Cd2Zn6S5Se3 (P3m1)

The starting structure is that of ZnS (P6_3mc), with 1/4 of the Zn replaced by Cd and 3/8 of the S replaced by Se in one ordered arrangement.

How was it computed?
We optimised the atoms and lattice with plane-wave PBEsol in VASP, keeping the symmetry. We then ran the hybrid HSE06@PBE (GPAW) on the result. For comparison we relaxed it with the machine-learned potential MACE-MPA-0.

Computing times, on virtual CPUs of a shared server
Method | k-points | One run
PBEsol (VASP) | 8×8×1 | not given
mBJ (VASP) | 8×8×1 | not given
HSE06@PBE (GPAW) | 5×5×1 | 6.1 min on 6 CPUs
MACE-MPA-0 | n/a | under 1 s on 1 CPU
One run is the wall time to compute the 16-atom cell from scratch, at fixed geometry with those k-points, plus any analysis of its bands, orbitals and charges, which differs between methods.

The formation energy's elemental references include the S8 molecule.

What does the calculation predict?
Method | Band gap (eV) | Formation energy (eV/atom) | Volume per atom (Å³) | Bulk modulus (GPa)
PBEsol | 0.77 | −0.690 | 21.71 | n/a
HSE06@PBE | 1.74 | n/a | n/a | n/a
MACE-MPA-0 | n/a | −0.717 | 22.93 | 57

In PBEsol the gap is direct; the valence edge is mainly Se p. The force field Stillinger-Weber disagrees on the bulk modulus, giving 79 GPa. mBJ in the program VASP disagrees on the band gap, giving 2.25 eV.

What is known of its stability?
At 0 K, MACE-MPA-0 finds no imaginary vibration in a supercell of 64 atoms.

Where are the atoms?
The crystal is trigonal (P3m1). Its primitive cell in POSCAR format:
Cd2Zn6S5Se3
1.0
0 -3.4008 1.9634
0 3.4008 1.9634
-26.0058 0 0
S Zn Se Cd
5 6 3 2
Direct
0.6667 0.3333 0.9748
0.6667 0.3333 0.3343
0.3333 0.6667 0.8584
0.3333 0.6667 0.4501
0 0 0.0912
0.3333 0.6667 0.7692
0.3333 0.6667 0.118
0 0 0.0019
0.6667 0.3333 0.8855
0.6667 0.3333 0.2452
0.3333 0.6667 0.3612
0 0 0.589
0.3333 0.6667 0.2118
0.6667 0.3333 0.7357
0 0 0.4888
0.6667 0.3333 0.6355